Relaxed structures: In2TeS

In In2TeS, every In atom was replaced by Ga, Hg or Pb. Each began in the structure of In2TeS, and the atoms and the lattice relaxed within its symmetry.

In2TeS (P4/mmm), unstable to distortion according to a learned potential, relaxed in PBEsol (VASP):
{"group": "P4/mmm", "cell": {"a": 4.185, "c": 5.889}, "sites": [["In", "1a", 0, 0, 0], ["In", "1d", 0.5, 0.5, 0.5], ["S", "1c", 0.5, 0.5, 0], ["Te", "1b", 0, 0, 0.5]]}

In2TeS (P4/mmm), unstable to distortion according to a learned potential, relaxed in PBE (CP2K):
{"group": "P4/mmm", "cell": {"a": 4.276, "c": 6.008}, "sites": [["In", "1a", 0, 0, 0], ["In", "1d", 0.5, 0.5, 0.5], ["S", "1c", 0.5, 0.5, 0], ["Te", "1b", 0, 0, 0.5]]}

Ga2TeS (P4/mmm), unstable to distortion according to a learned potential, relaxed in PBE (CP2K):
{"group": "P4/mmm", "cell": {"a": 4.005, "c": 5.637}, "sites": [["Ga", "1a", 0, 0, 0], ["Ga", "1d", 0.5, 0.5, 0.5], ["S", "1c", 0.5, 0.5, 0], ["Te", "1b", 0, 0, 0.5]]}

Hg2TeS (P4/mmm), unstable to distortion according to a learned potential, relaxed in PBEsol (VASP):
{"group": "P4/mmm", "cell": {"a": 4.09, "c": 5.745}, "sites": [["Hg", "1a", 0, 0, 0], ["Hg", "1d", 0.5, 0.5, 0.5], ["S", "1c", 0.5, 0.5, 0], ["Te", "1b", 0, 0, 0.5]]}

Hg2TeS (P4/mmm), unstable to distortion according to a learned potential, relaxed in PBE (CP2K):
{"group": "P4/mmm", "cell": {"a": 4.193, "c": 5.89}, "sites": [["Hg", "1a", 0, 0, 0], ["Hg", "1d", 0.5, 0.5, 0.5], ["S", "1c", 0.5, 0.5, 0], ["Te", "1b", 0, 0, 0.5]]}

Pb2TeS (P4/mmm), held on the lattice of In2TeS, relaxed in PBEsol (VASP):
{"group": "P4/mmm", "cell": {"a": 4.185, "c": 5.89}, "sites": [["Pb", "1a", 0, 0, 0], ["Pb", "1d", 0.5, 0.5, 0.5], ["S", "1c", 0.5, 0.5, 0], ["Te", "1b", 0, 0, 0.5]]}

Pb2TeS (P4/mmm), held on the lattice of In2TeS, relaxed in PBE (CP2K):
{"group": "P4/mmm", "cell": {"a": 4.276, "c": 6.007}, "sites": [["Pb", "1a", 0, 0, 0], ["Pb", "1d", 0.5, 0.5, 0.5], ["S", "1c", 0.5, 0.5, 0], ["Te", "1b", 0, 0, 0.5]]}
